Relaxed structures: TiPd3

In TiPd3, one Ti atom in 8 was replaced by Co, Cu or Ru. All runs used one cell of 32 atoms, in which the atoms and the lattice relaxed.

Co substituting for Ti in TiPd3 (Pm-3m), 1 in 8, spin-polarized, relaxed in PBEsol (Quantum ESPRESSO):
{"group": "Pm-3m", "cell": {"a": 7.724}, "sites": [["Co", "1a", 0, 0, 0], ["Pd", "12i", 0, 0.25, 0.25], ["Pd", "12j", 0.25, 0.25, 0.5], ["Ti", "1b", 0.5, 0.5, 0.5], ["Ti", "3c", 0, 0.5, 0.5], ["Ti", "3d", 0, 0, 0.5]]}

Cu substituting for Ti in TiPd3 (Pm-3m), 1 in 8, relaxed in r2SCAN (VASP):
{"group": "Pm-3m", "cell": {"a": 7.785}, "sites": [["Cu", "1a", 0, 0, 0], ["Pd", "12i", 0, 0.2512, 0.2512], ["Pd", "12j", 0.2502, 0.2502, 0.5], ["Ti", "1b", 0.5, 0.5, 0.5], ["Ti", "3c", 0, 0.5, 0.5], ["Ti", "3d", 0, 0, 0.5]]}

Cu substituting for Ti in TiPd3 (Pm-3m), 1 in 8, relaxed in PBEsol (Quantum ESPRESSO):
{"group": "Pm-3m", "cell": {"a": 7.724}, "sites": [["Cu", "1a", 0, 0, 0], ["Pd", "12i", 0, 0.2509, 0.2509], ["Pd", "12j", 0.2501, 0.2501, 0.5], ["Ti", "1b", 0.5, 0.5, 0.5], ["Ti", "3c", 0, 0.5, 0.5], ["Ti", "3d", 0, 0, 0.5]]}

Ru substituting for Ti in TiPd3 (Pm-3m), 1 in 8, spin-polarized, relaxed in r2SCAN (VASP):
{"group": "Pm-3m", "cell": {"a": 7.803}, "sites": [["Pd", "12i", 0, 0.252, 0.252], ["Pd", "12j", 0.2504, 0.2504, 0.5], ["Ru", "1a", 0, 0, 0], ["Ti", "1b", 0.5, 0.5, 0.5], ["Ti", "3c", 0, 0.5, 0.5], ["Ti", "3d", 0, 0, 0.5]]}

Ru substituting for Ti in TiPd3 (Pm-3m), 1 in 8, spin-polarized, relaxed in PBEsol (Quantum ESPRESSO):
{"group": "Pm-3m", "cell": {"a": 7.742}, "sites": [["Pd", "12i", 0, 0.2513, 0.2513], ["Pd", "12j", 0.2503, 0.2503, 0.5], ["Ru", "1a", 0, 0, 0], ["Ti", "1b", 0.5, 0.5, 0.5], ["Ti", "3c", 0, 0.5, 0.5], ["Ti", "3d", 0, 0, 0.5]]}
